Computed properties of GaAl5Sb5As (Pm)

This crystal was modelled from GaAl5Sb6 (Pm; itself made from AlSb by substitution) by replacing 16.7% of the Sb by As in an ordered pattern.

Method
VASP relaxed the cell in PBEsol, with PBE PAW potentials (Al, Ga_d, As, Sb), a 450 eV cutoff, Gaussian smearing of 0.02 eV. That geometry also served for the hybrid HSE06@PBE (GPAW). A copy was also relaxed with the machine-learned potential SevenNet-l3i5.

Computing times, on virtual CPUs of a shared server
Method | k-points | One run
PBEsol (VASP) | 4×6×3 | not given
mBJ (VASP) | 4×6×3 | not given
HSE06@PBE (GPAW) | 2×4×2 | 2.7 min on 4 CPUs
SevenNet-l3i5 | n/a | under 1 s on 1 CPU
One run is the wall time to compute the 12-atom cell from scratch, at fixed geometry with those k-points, plus any analysis of its bands, orbitals and charges, which differs between methods.

Structure
data_GaAl5Sb5As
_symmetry_space_group_name_H-M 'Pm'
_symmetry_Int_Tables_number 6
_cell_length_a 7.445
_cell_length_b 4.305
_cell_length_c 10.528
_cell_angle_alpha 90
_cell_angle_beta 90.08
_cell_angle_gamma 90
loop_
_atom_site_label
_atom_site_fract_x
_atom_site_fract_y
_atom_site_fract_z
Al1 0.333 0 0.6823
Al2 0.6648 0 0.3289
Al3 0.4855 0.5 0.9903
Al4 0.8339 0.5 0.6655
Al5 0.1688 0.5 0.3372
Ga1 0.0131 0 0.9961
As1 0.3331 0 0.9183
Sb1 0.6625 0 0.5829
Sb2 0.0032 0 0.2487
Sb3 0.8341 0.5 0.9171
Sb4 0.1712 0.5 0.5899
Sb5 0.4969 0.5 0.2428

Stability
At 0 K, SevenNet-l3i5 finds no imaginary vibration in a supercell of 24 atoms. Its PBEsol energy of mixing from GaAl5Sb6 and GaAl5As6 in the Pm structure is +19 meV/atom.

Properties
Property | Method and value
Band gap (eV) | PBEsol gives 0.38, HSE06@PBE gives 1.03
Formation energy (eV/atom) | PBEsol gives −0.142, SevenNet-l3i5 gives −0.204
Volume per atom (Å³) | PBEsol gives 28.12, SevenNet-l3i5 gives 29.14
Bulk modulus (GPa) | SevenNet-l3i5 gives 48

In PBEsol the gap is direct; the valence edge is mainly Sb p.